Crystal record: Mg2IrCuO6 (R3)

The starting structure is a calculated one from the Alexandria database (agm004949304).

Structure relaxed by r2SCAN in the program VASP. Also run on that structure: RPA@r2SCAN (VASP). Relaxed separately: the machine-learned potential PET-OMat-S.

Computing times, on virtual CPUs of a shared Intel Xeon server
Method | k-points | One run
r2SCAN (VASP) | 8×8×8 | not given
r2SCAN (GPAW) | 8×8×8 | 7.5 min on 8 CPUs
SCAN (VASP) | 8×8×8 | not given
RPA@r2SCAN (VASP) | n/a | not given
PET-OMat-S | n/a | under 1 s on 1 CPU
PBEsol+DMFT (w2dynamics) | 8×8×8 | not given
One run is the wall time to compute the 10-atom cell from scratch, at fixed geometry with those k-points, plus any analysis of its bands, orbitals and charges, which differs between methods. The RPA's time for a cell covers about twenty starts of its program, on the primitive cell and several k-meshes, which count as one run. DMFT's k-points and times are for primitive cells, which can have fewer atoms, and one run covers its bands and all the iterations of its loop.

The RPA's numerical error is about 5 meV per atom in a crystal with a clear gap and 15 in one without, or at times three times that, so it doesn't resolve smaller differences. The density of states is a broadened average over interpolated bands, and can be 20% or more from the value at the Fermi level itself.

The crystal is trigonal (R3). Its primitive cell in extended XYZ format, in Å:
10
Lattice="2.5442 1.4689 4.5315 -2.5442 1.4689 4.5315 0 -2.9378 4.5315" pbc="T T T"
O -1.518 0.035 5.374
O 0.789 1.297 5.374
O 0.729 -1.332 5.374
O -0.7 1.536 7.599
O 1.681 -0.162 7.599
O -0.98 -1.375 7.599
Mg 0 0 10.739
Mg 0 0 3.89
Cu 0 0 13.56
Ir 0 0 6.656

At 0 K, PET-OMat-S finds no imaginary vibration in a supercell of 80 atoms.

Property | Method and value
Formation energy (eV/atom) | r2SCAN gives −1.608, RPA@r2SCAN gives −1.507
Volume per atom (Å³) | r2SCAN gives 10.16, PET-OMat-S gives 10.57
Bulk modulus (GPa) | PET-OMat-S gives 140
Density of states at E_F (states/eV per atom) | r2SCAN gives 0.65

It has no band gap in r2SCAN, and the states at the Fermi level are mainly Ir d and O p. Dynamical mean-field theory (PBEsol+DMFT in w2dynamics; U = 9.4 eV and J = 0.98 eV on Cu d; a static U of 8 eV on O p) describes the paramagnet at 600 K. Such results depend on U and J, and some true Mott insulators stay metals. The paramagnet is a Fermi liquid. It has a mass enhancement of 1.0 and no large unscreened d moment.